Monoclinic Ba2Au2Ag2Sn3Ge from first principles

Ba2Au2Ag2Sn3Ge was modelled from BaAuAgGe2 (I-4m2) by replacing 75% of the Ge by Sn in an ordered pattern.

How was it computed?
PBEsol: plane-wave DFT, gave the structure
HISS+SOC: hybrid DFT, relaxed for itself
PET-OMat-S: machine-learned potential, relaxed for itself

Computing times, on virtual CPUs of a shared AMD EPYC server
Method | k-points | One run
PBEsol | 6×6×5 | 2.3 min on 1 CPU
r2SCAN | 6×6×5 | 2.3 min on 1 CPU
HISS+SOC | 6×6×5 | 8.4 min on 16 CPUs
PET-OMat-S | n/a | under 1 s on 1 CPU
One run is the wall time to compute the 10-atom cell from scratch, at fixed geometry with those k-points, plus any analysis of its bands, orbitals and charges, which differs between methods.

HISS+SOC tends to make a metal's bands too wide and its moments too large, so a GGA is often nearer to measurement. HISS is a doubly range-separated hybrid on PBE, with exact exchange only at middle range. The density of states is a broadened average over interpolated bands, and can be 20% or more from the value at the Fermi level itself.

Where are the atoms?
{"space_group": "C2 (No. 5)", "abc_angstrom": [6.739, 11.048, 6.692], "angles": [90, 90.04, 90], "sites": [["Sn", "2a", 0, 0.6183, 0], ["Sn", "2b", 0, 0.1335, 0.5], ["Ge", "2b", 0, 0.8885, 0.5], ["Sn", "2a", 0, 0.3521, 0], ["Ag", "4c", 0.2783, 0.2534, 0.2678], ["Ba", "2a", 0, 0.0021, 0], ["Ba", "2b", 0, 0.4908, 0.5], ["Au", "4c", 0.2196, 0.7539, 0.2695]]}

What does the calculation predict?
Property | Method and value
Formation energy (eV/atom) | PBEsol gives −0.520, PET-OMat-S gives −0.485
Volume per atom (Å³) | PBEsol gives 24.91, HISS+SOC gives 25.50, PET-OMat-S gives 26.57
Bulk modulus (GPa) | PBEsol gives 64, PET-OMat-S gives 52
Density of states within 0.4 eV of E_F (states/eV per atom) | PBEsol gives 0.37, HISS+SOC gives 0.30
Shear modulus (GPa) | PBEsol gives 28, PET-OMat-S gives 19

It has no band gap in PBEsol. It has none in HISS+SOC either.

What is known of its stability?
At 0 K, PBEsol finds no imaginary vibration at the zone centre.